Relaxed structures: Ga2TeSe

The amount of Cl in strained Ga2TeSe was varied, by putting it in place of one Se atom in cells of 52, 28 and 16 atoms. In each cell the atoms and the lattice normal to the strained plane relaxed.

Ga2TeSe (R3m), under -1% of biaxial strain in the (0001) plane (on the ordered crystal's own axes), relaxed in PBE+D3(BJ) (GPAW):
{"group": "R3m", "cell": {"a": 3.899, "c": 24.479}, "sites": [["Ga", "3a", 0, 0, 0.8962], ["Ga", "3a", 0, 0, 0.9961], ["Se", "3a", 0, 0, 0.3759], ["Te", "3a", 0, 0, 0.1741]]}

Cl substituting for Se in Ga2TeSe (R3m), under -1% of biaxial strain in the (0001) plane (on the ordered crystal's own axes), 7.69% Cl, relaxed in PBE+D3(BJ) (GPAW):
{"group": "R3", "cell": {"a": 14.057, "c": 24.405}, "sites": [["Cl", "3a", 0, 0, 0.8258], ["Ga", "3a", 0, 0, 0.3582], ["Ga", "3a", 0, 0, 0.4586], ["Ga", "9b", 0.0258, 0.4361, 0.125], ["Ga", "9b", 0.0258, 0.4362, 0.0245], ["Ga", "9b", 0.0515, 0.8709, 0.6885], ["Ga", "9b", 0.0556, 0.8608, 0.7889], ["Ga", "9b", 0.1025, 0.7441, 0.0246], ["Ga", "9b", 0.1038, 0.7452, 0.1252], ["Ga", "9b", 0.1784, 0.0508, 0.1258], ["Ga", "9b", 0.1794, 0.0512, 0.0252], ["Se", "9b", 0.0259, 0.4358, 0.506], ["Se", "9b", 0.0513, 0.8717, 0.1725], ["Se", "9b", 0.1021, 0.7437, 0.5058], ["Se", "9b", 0.1795, 0.0508, 0.5053], ["Te", "3a", 0, 0, 0.6348], ["Te", "9b", 0.0242, 0.4342, 0.3015], ["Te", "9b", 0.0508, 0.8724, 0.9688], ["Te", "9b", 0.1019, 0.7446, 0.3012], ["Te", "9b", 0.1795, 0.0514, 0.3022]]}

Cl substituting for Se in Ga2TeSe (R3m), under -1% of biaxial strain in the (0001) plane (on the ordered crystal's own axes), 14.3% Cl, relaxed in PBE+D3(BJ) (GPAW):
{"group": "R3", "cell": {"a": 10.315, "c": 24.437}, "sites": [["Cl", "3a", 0, 0, 0.9363], ["Ga", "3a", 0, 0, 0.4685], ["Ga", "3a", 0, 0, 0.569], ["Ga", "9b", 0.0463, 0.8089, 0.2356], ["Ga", "9b", 0.0474, 0.8096, 0.135], ["Ga", "9b", 0.1266, 0.4083, 0.5663], ["Ga", "9b", 0.1395, 0.4255, 0.4658], ["Se", "9b", 0.0463, 0.8095, 0.6165], ["Se", "9b", 0.1431, 0.4299, 0.95], ["Te", "3a", 0, 0, 0.7463], ["Te", "9b", 0.0451, 0.8089, 0.4117], ["Te", "9b", 0.1455, 0.432, 0.7444]]}

Cl substituting for Se in Ga2TeSe (R3m), under -1% of biaxial strain in the (0001) plane (on the ordered crystal's own axes), 25% Cl, relaxed in PBE+D3(BJ) (GPAW):
{"group": "R3m", "cell": {"a": 7.797, "c": 24.4}, "sites": [["Cl", "3a", 0, 0, 0.3645], ["Ga", "3a", 0, 0, 0.8958], ["Ga", "3a", 0, 0, 0.9973], ["Ga", "9b", 0.1728, 0.3456, 0.2294], ["Ga", "9b", 0.1821, 0.3641, 0.3294], ["Se", "9b", 0.1672, 0.3344, 0.7135], ["Te", "3a", 0, 0, 0.1796], ["Te", "9b", 0.1677, 0.3353, 0.5051]]}
